Orthorhombic HfZr2N from first principles

The starting structure is a calculated one from the Alexandria database (agm005625628).

How was it computed?
r2SCAN: meta-GGA DFT (our DFT code), gave the structure
HSE06: hybrid DFT (our DFT code), at the r2SCAN geometry
PBEsol: plane-wave DFT (our DFT code), relaxed for itself
MACE-MPA-0: machine-learned potential, relaxed for itself

Computing times, on virtual CPUs of a shared AMD EPYC server
Method | k-points | One run
r2SCAN (our DFT code) | 12×8×12 | 2.7 min on 2 CPUs
r2SCAN (VASP) | 12×8×12 | not given
PBEsol (our DFT code) | 12×8×12 | 88 s on 2 CPUs
r2SCAN+SOC (our DFT code) | 12×8×12 | 2.6 min on 6 CPUs
HSE06 (our DFT code) | 11×8×11 | 2 min on 16 CPUs
HSEsol (our DFT code) | 11×8×11 | 1.9 min on 16 CPUs
MACE-MPA-0 | n/a | under 1 s on 1 CPU
One run is the wall time to compute the 8-atom cell from scratch, at fixed geometry with those k-points, plus any analysis of its bands, orbitals and charges, which differs between methods.

HSE06 tends to make a metal's bands too wide and its moments too large, so a GGA is often nearer to measurement. The density of states is a broadened average over interpolated bands, and can be 20% or more from the value at the Fermi level itself.

Where are the atoms?
data_HfZr2N
_symmetry_space_group_name_H-M 'Cmc21'
_symmetry_Int_Tables_number 36
_cell_length_a 3.237
_cell_length_b 17.014
_cell_length_c 5.202
_cell_angle_alpha 90
_cell_angle_beta 90
_cell_angle_gamma 90
loop_
_atom_site_label
_atom_site_fract_x
_atom_site_fract_y
_atom_site_fract_z
N1 0 0.3344 0.2672
Zr1 0 0.2226 0.5205
Zr2 0 0.4418 0.0002
Hf1 0 0.1145 0.9997

What is known of its stability?
At 0 K, PBEsol finds no imaginary vibration at the zone centre.

What does the calculation predict?
Property | Method and value
Formation energy (eV/atom) | r2SCAN gives −1.036, PBEsol gives −1.019, MACE-MPA-0 gives −0.946
Volume per atom (Å³) | r2SCAN gives 17.91, PBEsol gives 17.35, MACE-MPA-0 gives 17.95
Bulk modulus (GPa) | PBEsol gives 142, MACE-MPA-0 gives 138
Density of states at E_F (states/eV per atom) | r2SCAN gives 0.59, HSE06 gives 0.42, PBEsol gives 0.66
Shear modulus (GPa) | PBEsol gives 75, MACE-MPA-0 gives 57
Debye temperature from elasticity (K) | PBEsol gives 370, MACE-MPA-0 gives 325
Highest phonon at Γ (cm⁻¹) | PBEsol gives 531, MACE-MPA-0 gives 475

It has no band gap in r2SCAN, and the states at the Fermi level are mainly Zr d and Hf d. It has none in HSE06 or HSEsol either.